Relaxed structures: GaAl7P8

In GaAl7P8, one P atom in 16 (site 4 of 6) was replaced by S, Ge or As. All runs used one cell of 32 atoms, in which the atoms and the lattice relaxed.

GaAl7P8 (Pm), relaxed in r2SCAN+D3(BJ):
{"group": "Pm", "cell": {"a": 6.327, "b": 7.694, "c": 6.663, "beta": 90.0}, "sites": [["Al", "1a", 0.0002, 0, 0.6666], ["Al", "1b", 0, 0.5, 0.6667], ["Al", "1b", 0.5001, 0.5, 0.3336], ["Al", "2c", 0.0001, 0.2499, 0.1667], ["Al", "2c", 0.5003, 0.2497, 0.8332], ["Ga", "1a", 0.5014, 0, 0.3333], ["P", "1a", 0.3747, 0, 0.666], ["P", "1a", 0.8752, 0, 0.3333], ["P", "1b", 0.3745, 0.5, 0.6671], ["P", "1b", 0.8746, 0.5, 0.3334], ["P", "2c", 0.3747, 0.2496, 0.1668], ["P", "2c", 0.8746, 0.2499, 0.8333]]}

S substituting for P (site 4 of 6) in GaAl7P8 (Pm), 1 in 16, relaxed in r2SCAN:
32
Lattice="0.0269 -6.3186 6.6925 0.0487 6.3306 6.7039 -7.7483 6.3113 -0.0379" pbc="T T T"
P -1.93 0.789 1.108
Al 0.01 0.013 2.22
P -3.897 3.952 2.224
Ga -0.084 -3.173 4.407
Al -3.799 3.167 4.445
P -7.704 7.057 4.436
P -3.828 7.096 4.446
Ga -7.703 9.457 4.422
P -3.857 0.806 4.453
Al -5.789 -0.011 5.55
P -1.957 -2.359 5.591
Al -1.922 0.01 5.578
S -5.722 3.97 5.594
P -1.905 3.953 5.565
Al -1.896 6.322 5.581
Al -5.752 6.361 5.571
Al -1.917 -3.161 7.812
P -5.765 0.806 7.77
P -1.886 0.794 7.809
Al -5.742 3.167 7.832
Al -1.88 3.165 7.794
P -5.759 7.093 7.801
Al -5.762 9.473 7.772
P 0.037 -2.37 8.9
Al -3.83 0.011 8.895
Al 0.039 0.003 8.937
P -3.811 3.958 8.917
P 0.052 3.972 8.895
Al -3.813 6.335 8.92
P -7.677 7.096 11.131
Al -3.815 3.16 11.156
P -5.752 3.949 12.244

S substituting for P (site 4 of 6) in GaAl7P8 (Pm), 1 in 16, relaxed in PBEsol:
32
Lattice="0.0151 -6.3069 6.6889 0.0271 6.315 6.6966 -7.7265 6.3037 -0.0205" pbc="T T T"
P -1.928 0.79 1.111
P -3.887 3.947 2.227
Al -7.717 6.32 2.198
Ga -0.089 -3.169 4.408
Al -3.806 3.165 4.448
P -7.702 7.052 4.446
P -3.834 7.076 4.448
Ga -7.7 9.439 4.435
P -3.859 0.805 4.458
P -1.951 -2.354 5.593
Al -5.779 -0.014 5.562
Al -1.929 0.012 5.581
P -1.908 3.946 5.572
S -5.748 3.955 5.586
Al -5.758 6.348 5.575
Al -1.905 6.31 5.584
Al -1.926 -3.153 7.812
P -5.767 0.808 7.774
P -1.899 0.794 7.807
Al -5.753 3.166 7.833
Al -1.892 3.161 7.797
P -5.765 7.074 7.804
Al -5.766 9.45 7.774
P 0.019 -2.366 8.905
Al -3.838 0.013 8.895
Al 0.02 0.002 8.932
P -3.821 3.951 8.916
Al -3.824 6.323 8.923
P -7.684 10.266 8.878
P -7.681 7.088 11.142
Al -3.834 3.149 11.15
P -5.765 3.937 12.246

S substituting for P (site 4 of 6) in GaAl7P8 (Pm), 1 in 16, relaxed in r2SCAN+D3(BJ):
32
Lattice="0.029 -6.2919 6.665 0.0491 6.3028 6.6754 -7.7133 6.2851 -0.0398" pbc="T T T"
P -1.921 0.786 1.102
Al 0.011 0.013 2.211
P -3.881 3.936 2.213
Ga -0.078 -3.158 4.39
P -3.838 0.803 4.434
Al -3.783 3.154 4.424
P -7.669 7.027 4.414
P -3.809 7.064 4.426
Ga -7.668 9.414 4.4
Al -5.761 -0.011 5.526
P -1.894 3.936 5.54
Al -5.726 6.332 5.546
P -1.944 -2.349 5.568
Al -1.912 0.01 5.554
S -5.702 3.951 5.566
Al -1.885 6.295 5.557
P -5.736 0.803 7.735
Al -5.735 9.431 7.737
Al -1.906 -3.147 7.781
P -1.874 0.791 7.776
Al -5.715 3.155 7.797
Al -1.869 3.152 7.761
P -5.731 7.061 7.766
P 0.038 -2.359 8.866
Al -3.811 0.011 8.857
Al 0.041 0.004 8.902
P -3.792 3.941 8.878
P 0.055 3.954 8.86
Al -3.794 6.308 8.882
Al -3.794 3.145 11.107
P -7.638 7.07 11.084
P -5.725 3.931 12.19

Ge substituting for P (site 4 of 6) in GaAl7P8 (Pm), 1 in 16, relaxed in r2SCAN:
32
Lattice="0.0094 -6.3974 6.7101 0.0109 6.4067 6.7189 -7.713 6.401 -0.0073" pbc="T T T"
P -1.923 0.801 1.112
P -3.836 4.009 2.221
Al -0.007 -0.013 2.257
Ga -7.696 3.144 4.426
Al -3.825 3.138 4.426
P -3.836 0.768 4.459
P -0.003 0.848 4.47
Ga -0.005 3.215 4.477
P -3.839 7.254 4.468
P -1.895 -2.39 5.595
Al -5.785 0.008 5.594
Al -1.903 -0.007 5.598
P -1.95 4.015 5.593
Ge -5.791 4.051 5.611
Al -1.939 6.401 5.597
Al -5.778 6.476 5.601
Al -1.895 -3.213 7.817
P -5.772 0.771 7.848
P -1.918 0.806 7.828
Al -1.931 3.19 7.82
P -5.772 7.257 7.846
Al -5.778 9.628 7.842
Al -5.761 3.148 7.877
P -0.018 4.011 8.943
Al -7.695 6.397 8.933
Al -3.85 6.399 8.937
P 0.012 -2.39 8.961
Al -3.836 -0.005 8.966
P -3.838 4.015 8.963
P 0 0.777 11.175
Al -3.823 3.228 11.192
P -5.774 4.026 12.309

Ge substituting for P (site 4 of 6) in GaAl7P8 (Pm), 1 in 16, relaxed in PBEsol:
32
Lattice="0.0116 -6.3832 6.694 0.013 6.3957 6.7059 -7.7003 6.3885 -0.0083" pbc="T T T"
P -1.918 0.798 1.109
P -3.826 4.002 2.217
Al -0.008 -0.014 2.256
P -3.826 0.761 4.448
Ga -7.682 3.135 4.417
Al -3.818 3.128 4.42
P -0.001 0.855 4.461
Ga -0.004 3.215 4.469
P -3.831 7.246 4.459
P -1.884 -2.386 5.58
Al -5.776 0.01 5.578
Al -1.895 -0.008 5.586
Ge -5.782 4.046 5.593
P -1.944 4.007 5.577
Al -1.937 6.388 5.585
Al -5.768 6.472 5.589
Al -1.888 -3.206 7.798
P -5.76 0.767 7.829
P -1.913 0.806 7.81
Al -1.925 3.185 7.8
P -5.76 7.251 7.829
Al -5.766 9.619 7.829
Al -5.748 3.139 7.859
Al -3.826 -0.004 8.948
P -7.682 4.004 8.932
P -3.83 4.009 8.942
P -0.019 4.004 8.929
Al -7.679 6.385 8.91
Al -3.842 6.387 8.915
P 0.001 0.777 11.148
Al -3.812 3.231 11.171
P -5.764 4.022 12.28

Ge substituting for P (site 4 of 6) in GaAl7P8 (Pm), 1 in 16, relaxed in r2SCAN+D3(BJ):
32
Lattice="0.0134 -6.3721 6.6804 0.0139 6.3806 6.6884 -7.6809 6.376 -0.0118" pbc="T T T"
P -1.913 0.797 1.106
Al -0.006 -0.013 2.247
P -3.819 3.994 2.211
P -3.817 0.763 4.437
P 0 0.846 4.45
Ga -7.662 3.132 4.402
Al -3.807 3.122 4.407
P -3.821 7.227 4.445
Ga -0.002 3.203 4.456
P -1.884 -2.381 5.571
Al -5.759 0.008 5.565
Al -1.892 -0.008 5.572
Ge -5.768 4.036 5.582
P -1.94 3.999 5.565
Al -1.929 6.375 5.57
Al -5.753 6.452 5.571
Al -1.882 -3.202 7.782
P -5.742 0.767 7.809
P -1.905 0.803 7.791
Al -5.727 3.133 7.838
Al -1.917 3.177 7.783
P -5.743 7.23 7.807
Al -5.75 9.591 7.804
Al -3.815 -0.005 8.925
P -7.662 3.996 8.907
P -3.817 3.999 8.922
P -0.015 3.995 8.903
Al -7.658 6.372 8.887
Al -3.83 6.372 8.893
P 0.005 0.773 11.124
Al -3.801 3.216 11.142
P -5.745 4.01 12.25

As substituting for P (site 4 of 6) in GaAl7P8 (Pm), 1 in 16, relaxed in r2SCAN:
32
Lattice="0 -6.3674 6.7066 -0.0005 6.367 6.7062 -7.7442 6.3675 0" pbc="T T T"
P -1.934 0.795 1.116
Al -0.005 -0.006 2.241
P -3.86 3.981 2.219
Ga -0.043 -3.214 4.442
Al -3.828 3.159 4.438
P -3.865 0.783 4.466
P -0.007 0.811 4.468
Ga -0.003 3.188 4.479
P -3.865 7.182 4.467
P -1.937 -2.385 5.589
Al -5.809 0.006 5.589
Al -1.93 -0.004 5.589
As -5.808 3.985 5.589
P -1.932 3.982 5.589
Al -5.809 6.43 5.589
Al -1.941 6.364 5.588
Al -1.926 -3.191 7.818
P -5.809 0.781 7.834
P -1.937 0.795 7.822
Al -1.942 3.176 7.818
P -5.809 7.18 7.835
Al -5.812 9.559 7.83
Al -5.811 3.157 7.879
Al -3.868 -0.005 8.947
Al -0.001 -0.005 8.938
P -3.867 3.981 8.949
P -0.013 3.979 8.933
Al -3.872 6.363 8.936
P -0.005 -2.388 8.956
P -0.008 0.78 11.172
Al -3.872 3.195 11.183
P -5.812 3.987 12.299

As substituting for P (site 4 of 6) in GaAl7P8 (Pm), 1 in 16, relaxed in PBEsol:
32
Lattice="0 -6.3534 6.6969 -0.0005 6.3528 6.6963 -7.7331 6.3534 0" pbc="T T T"
P -1.931 0.792 1.114
Al -0.005 -0.006 2.239
P -3.853 3.972 2.214
Ga -0.044 -3.209 4.434
Al -3.821 3.15 4.43
P -3.859 0.778 4.459
P -0.007 0.813 4.461
Ga -0.003 3.182 4.473
P -3.859 7.168 4.46
P -1.931 -2.381 5.58
Al -5.802 0.007 5.58
Al -1.926 -0.004 5.58
As -5.802 3.976 5.58
P -1.927 3.972 5.579
Al -1.939 6.35 5.58
Al -5.801 6.42 5.581
Al -1.921 -3.184 7.806
P -5.801 0.776 7.823
P -1.935 0.792 7.811
Al -1.939 3.169 7.806
P -5.801 7.165 7.824
Al -5.804 9.54 7.819
Al -5.803 3.149 7.87
P -0.005 -2.384 8.947
Al -3.862 -0.004 8.934
Al -0.001 -0.005 8.924
P -3.861 3.972 8.936
P -0.015 3.969 8.922
Al -3.866 6.349 8.922
P -0.009 0.778 11.155
Al -3.866 3.191 11.168
P -5.806 3.978 12.28

As substituting for P (site 4 of 6) in GaAl7P8 (Pm), 1 in 16, relaxed in r2SCAN+D3(BJ):
32
Lattice="0 -6.3412 6.6781 -0.0005 6.3407 6.6777 -7.7113 6.3413 0" pbc="T T T"
P -1.926 0.792 1.111
Al -0.005 -0.006 2.232
P -3.843 3.965 2.209
Ga -0.043 -3.202 4.423
P -3.849 0.779 4.447
P -0.007 0.808 4.449
Al -3.812 3.145 4.419
P -3.848 7.153 4.448
Ga -0.003 3.175 4.46
P -1.928 -2.375 5.566
Al -5.785 0.006 5.565
Al -1.922 -0.004 5.565
As -5.784 3.969 5.565
P -1.923 3.966 5.565
Al -1.933 6.337 5.564
Al -5.784 6.404 5.565
Al -1.917 -3.178 7.785
P -5.784 0.778 7.801
P -1.929 0.792 7.789
Al -5.786 3.144 7.846
Al -1.934 3.163 7.784
P -5.784 7.151 7.802
Al -5.787 9.52 7.797
P -0.005 -2.378 8.918
Al -3.851 -0.005 8.909
Al -0.001 -0.005 8.9
P -3.85 3.965 8.911
P -0.014 3.963 8.895
Al -3.855 6.337 8.898
P -0.008 0.777 11.125
Al -3.855 3.182 11.136
P -5.787 3.971 12.246
